Hexagonal LaPd3Pt2 from first principles

This crystal was derived from CaPd5 (P6/mmm) by replacing Ca by La, then replacing 40% of the Pd by Pt in an ordered pattern.

PBEsol: plane-wave DFT, gave the structure
PET-OMat-S: machine-learned potential, relaxed for itself

Computing times, on virtual CPUs of a shared Intel Xeon (Granite Rapids) server
Method | k-points | One run
PBEsol | 8×8×8 | 41 s on 1 CPU
PET-OMat-S | n/a | under 1 s on 1 CPU
One run is the wall time to compute the 6-atom cell from scratch, at fixed geometry with those k-points, plus any analysis of its bands, orbitals and charges, which differs between methods.

The density of states is a broadened average over interpolated bands, and can be 20% or more from the value at the Fermi level itself.

The crystal is hexagonal (P6/mmm). Its primitive cell in JSON:
{"lattice_angstrom": [[5.3596, 0.0, 0.0], [-2.6798, 4.6415, 0.0], [0.0, 0.0, 4.3649]], "species": ["La", "Pt", "Pt", "Pd", "Pd", "Pd"], "fractional": [[0.0, 0.0, 0.0], [0.3333, 0.6667, 0.0], [0.6667, 0.3333, 0.0], [0.5, 0.0, 0.5], [0.5, 0.5, 0.5], [0.0, 0.5, 0.5]]}

At 0 K, PET-OMat-S finds no imaginary vibration in a supercell of 48 atoms. Its PBEsol energy of mixing from LaPd5 and LaPt5 in the P6/mmm structure is +17 meV/atom.

Property | Method and value
Formation energy (eV/atom) | PBEsol gives −0.605, PET-OMat-S gives −0.638
Volume per atom (Å³) | PBEsol gives 18.10, PET-OMat-S gives 18.91
Bulk modulus (GPa) | PET-OMat-S gives 139
Density of states within 0.4 eV of E_F (states/eV per atom) | PBEsol gives 0.73

It has no band gap in PBEsol, and the states at the Fermi level are mainly Pd d and Pt d.